Relaxed structures: Y8CuTe4Se3

In Y8CuTe4Se3, one Se atom in 6 was replaced by P or Br. All runs used one cell of 32 atoms, in which the atoms and the lattice relaxed.

Y8CuTe4Se3 (R-3m), relaxed in r2SCAN:
{"group": "R-3m", "cell": {"a": 8.392, "c": 21.074}, "sites": [["Cu", "3a", 0, 0, 0], ["Se", "9e", 0, 0.5, 0], ["Te", "3b", 0, 0, 0.5], ["Te", "9d", 0, 0.5, 0.5], ["Y", "6c", 0, 0, 0.2593], ["Y", "18h", 0.0181, 0.509, 0.7389]]}

Y8CuTe4Se3 (R-3m), relaxed in PBEsol:
{"group": "R-3m", "cell": {"a": 8.257, "c": 20.78}, "sites": [["Cu", "3a", 0, 0, 0], ["Se", "9e", 0, 0.5, 0], ["Te", "3b", 0, 0, 0.5], ["Te", "9d", 0, 0.5, 0.5], ["Y", "6c", 0, 0, 0.26], ["Y", "18h", 0.0112, 0.5056, 0.7398]]}

P substituting for Se in Y8CuTe4Se3 (R-3m), 1 in 6, relaxed in r2SCAN:
{"group": "C2/m", "cell": {"a": 14.523, "b": 8.368, "c": 14.847, "beta": 108.96}, "sites": [["Cu", "2a", 0, 0, 0], ["Cu", "2d", 0, 0.5, 0.5], ["P", "2c", 0, 0, 0.5], ["Se", "2b", 0, 0.5, 0], ["Se", "4e", 0.25, 0.25, 0], ["Se", "4f", 0.25, 0.25, 0.5], ["Te", "4i", 0.249, 0.5, 0.2491], ["Te", "4i", 0.249, 0.5, 0.7466], ["Te", "8j", 0.0002, 0.2511, 0.7507], ["Y", "4i", 0.1219, 0, 0.8913], ["Y", "4i", 0.122, 0.5, 0.3913], ["Y", "4i", 0.123, 0, 0.3917], ["Y", "4i", 0.1307, 0.5, 0.8884], ["Y", "8j", 0.1126, 0.2529, 0.6068], ["Y", "8j", 0.1157, 0.2356, 0.1092]]}

P substituting for Se in Y8CuTe4Se3 (R-3m), 1 in 6, relaxed in PBEsol:
{"group": "C2/m", "cell": {"a": 14.283, "b": 8.241, "c": 14.645, "beta": 108.97}, "sites": [["Cu", "2a", 0, 0, 0], ["Cu", "2d", 0, 0.5, 0.5], ["P", "2c", 0, 0, 0.5], ["Se", "2b", 0, 0.5, 0], ["Se", "4e", 0.25, 0.25, 0], ["Se", "4f", 0.25, 0.25, 0.5], ["Te", "4i", 0.2487, 0.5, 0.7465], ["Te", "4i", 0.2493, 0.5, 0.2491], ["Te", "8j", 0.0001, 0.2512, 0.7505], ["Y", "4i", 0.1242, 0, 0.3924], ["Y", "4i", 0.1244, 0, 0.89], ["Y", "4i", 0.1252, 0.5, 0.3901], ["Y", "4i", 0.1309, 0.5, 0.8895], ["Y", "8j", 0.1144, 0.2488, 0.608], ["Y", "8j", 0.1177, 0.2401, 0.1103]]}

Br substituting for Se in Y8CuTe4Se3 (R-3m), 1 in 6, relaxed in r2SCAN:
{"group": "C2/m", "cell": {"a": 14.58, "b": 8.424, "c": 14.853, "beta": 109.18}, "sites": [["Br", "2c", 0, 0, 0.5], ["Cu", "2a", 0, 0, 0], ["Cu", "2d", 0, 0.5, 0.5], ["Se", "2b", 0, 0.5, 0], ["Se", "4e", 0.25, 0.25, 0], ["Se", "4f", 0.25, 0.25, 0.5], ["Te", "4i", 0.249, 0, 0.7487], ["Te", "4i", 0.2495, 0, 0.245], ["Te", "8j", 0.0002, 0.2483, 0.2514], ["Y", "4i", 0.1211, 0, 0.8918], ["Y", "4i", 0.1213, 0.5, 0.3921], ["Y", "4i", 0.1279, 0.5, 0.8887], ["Y", "4i", 0.1383, 0, 0.3851], ["Y", "8j", 0.1141, 0.2375, 0.1081], ["Y", "8j", 0.1188, 0.2741, 0.6102]]}

Br substituting for Se in Y8CuTe4Se3 (R-3m), 1 in 6, relaxed in PBEsol:
{"group": "C2/m", "cell": {"a": 14.342, "b": 8.27, "c": 14.636, "beta": 109.02}, "sites": [["Br", "2c", 0, 0, 0.5], ["Cu", "2a", 0, 0, 0], ["Cu", "2d", 0, 0.5, 0.5], ["Se", "2b", 0, 0.5, 0], ["Se", "4e", 0.25, 0.25, 0], ["Se", "4f", 0.25, 0.25, 0.5], ["Te", "4i", 0.2492, 0, 0.2462], ["Te", "4i", 0.2493, 0, 0.7492], ["Te", "8j", 0, 0.2486, 0.7488], ["Y", "4i", 0.1243, 0, 0.8905], ["Y", "4i", 0.1244, 0.5, 0.3906], ["Y", "4i", 0.1288, 0.5, 0.8901], ["Y", "4i", 0.1366, 0, 0.3876], ["Y", "8j", 0.1164, 0.2429, 0.1095], ["Y", "8j", 0.1205, 0.2672, 0.6112]]}
